Crystal record: Zr2Co2FeNi (C2/m)

This crystal was built from ZrCoNi (Imma) by replacing 50% of the Ni by Pd in an ordered pattern, then replacing Pd by Fe.

How was it computed?
Structure relaxed by r2SCAN in our DFT code. Relaxed separately: the hybrid HSE06 (our DFT code) and PBEsol (our DFT code).

Computing times, on virtual CPUs of a shared AMD EPYC server
Method | k-points | One run
r2SCAN (our DFT code) | 10×10×10 | 2.4 min on 2 CPUs
PBEsol (our DFT code) | 10×10×10 | 3.2 min on 1 CPU
MGGAC (VASP) | 10×10×10 | not given
r2SCAN (our DFT code, second run) | 10×10×10 | 1.7 min on 2 CPUs
HSE06 (our DFT code) | 8×8×8 | 1.7 min on 12 CPUs
PBEsol+DMFT (w2dynamics) | 8×8×8 | not given
One run is the wall time to compute the 6-atom cell from scratch, at fixed geometry with those k-points, plus any analysis of its bands, orbitals and charges, which differs between methods. DMFT's k-points and times are for primitive cells, which can have fewer atoms, and one run covers its bands and all the iterations of its loop.

r2SCAN tends to overstate a metal's moments. HSE06 tends to make a metal's bands too wide and its moments too large, so a GGA is often nearer to measurement. The density of states is a broadened average over interpolated bands, and can be 20% or more from the value at the Fermi level itself. Bulk Zr2Co2FeNi was computed with parallel spins. At its relaxed geometry under PBEsol, one antiparallel start ends within 15 meV per magnetic atom, so the true order is left open. That test may not hold for r2SCAN, which finds much larger moments.

Where are the atoms?
data_Zr2Co2FeNi
_symmetry_space_group_name_H-M 'C2/m'
_symmetry_Int_Tables_number 12
_cell_length_a 8.339
_cell_length_b 4.905
_cell_length_c 4.986
_cell_angle_alpha 90
_cell_angle_beta 123.34
_cell_angle_gamma 90
loop_
_atom_site_label
_atom_site_fract_x
_atom_site_fract_y
_atom_site_fract_z
Co1 0.25 0.25 0
Fe1 0 0 0
Ni1 0 0 0.5
Zr1 0.6223 0 0.3637

What is known of its stability?
At 0 K, r2SCAN finds no imaginary vibration at the zone centre.

What does the calculation predict?
Formation energy (eV/atom): r2SCAN gives −0.273, PBEsol gives −0.368
Spin moment per atom (μB): r2SCAN gives 0.63, HSE06 gives 0.82, PBEsol gives 0.39
Volume per atom (Å³): r2SCAN gives 14.20, PBEsol gives 13.42
Bulk modulus (GPa): PBEsol gives 186
Density of states at E_F (states/eV per atom): r2SCAN gives 0.82, HSE06 gives 0.53, PBEsol gives 0.89
Shear modulus (GPa): PBEsol gives 87

It has no band gap in r2SCAN. It has none in HSE06 either. The machine-learned potential SevenNet-0 disagrees on the shear modulus, giving 45 GPa. Dynamical mean-field theory (PBEsol+DMFT in w2dynamics; U = 7.3 eV and J = 0.88 eV on Co d; U = 6.6 eV and J = 0.82 eV on Fe d; U = 8.5 eV and J = 0.93 eV on Ni d) describes the paramagnet at 600 K. Such results depend on U and J. The paramagnet is a metal whose quasiparticles are damped, so its mass enhancement is rough. It has a mass enhancement of 2.0 and unscreened d moments of up to 1.2 μB.